Trigonal Mg2Hg4S5Se from first principles

This crystal was modelled from Mg2Cd4S5Se (P3m1; itself made from CdS by substitution) by replacing Cd by Hg.

Structure relaxed by PBE in the program VASP. Also run on that structure: the hybrid HSE06@PBE (GPAW). Relaxed separately: the machine-learned potential PET-OMat-S.

Computing times, on virtual CPUs of a shared server
Method | k-points | One run
PBE (VASP) | 7×7×1 | not given
HSE06@PBE (GPAW) | 4×4×1 | 1.7 min on 4 CPUs
PET-OMat-S | n/a | under 1 s on 1 CPU
One run is the wall time to compute the 12-atom cell from scratch, at fixed geometry with those k-points, plus any analysis of its bands, orbitals and charges, which differs between methods.

Spin-orbit coupling is left out of the properties listed below, though the crystal holds Hg. The formation energy's elemental references include the S8 molecule.

The crystal is trigonal (P3m1). Its primitive cell in fractional coordinates:
a, b, c = 4.216, 4.216, 20.502 Å; α, β, γ = 90°, 90°, 120°
Mg 0.6667 0.3333 0.9968
Mg 0.6667 0.3333 0.6738
S 0 0 0.2872
S 0.6667 0.3333 0.1175
S 0.6667 0.3333 0.457
S 0 0 0.9648
S 0.6667 0.3333 0.7945
Se 0 0 0.6327
Hg 0 0 0.1606
Hg 0 0 0.5007
Hg 0.6667 0.3333 0.3302
Hg 0 0 0.8383

Property | Method and value
Band gap (eV) | PBE gives 0.14, HSE06@PBE gives 0.96
Formation energy (eV/atom) | PBE gives −0.527, PET-OMat-S gives −0.531
Volume per atom (Å³) | PBE gives 26.30, PET-OMat-S gives 26.29
Bulk modulus (GPa) | PET-OMat-S gives 49

The PBE gap is so narrow that the bands may be crossed or inverted.

At 0 K, PET-OMat-S finds no imaginary vibration in a supercell of 48 atoms.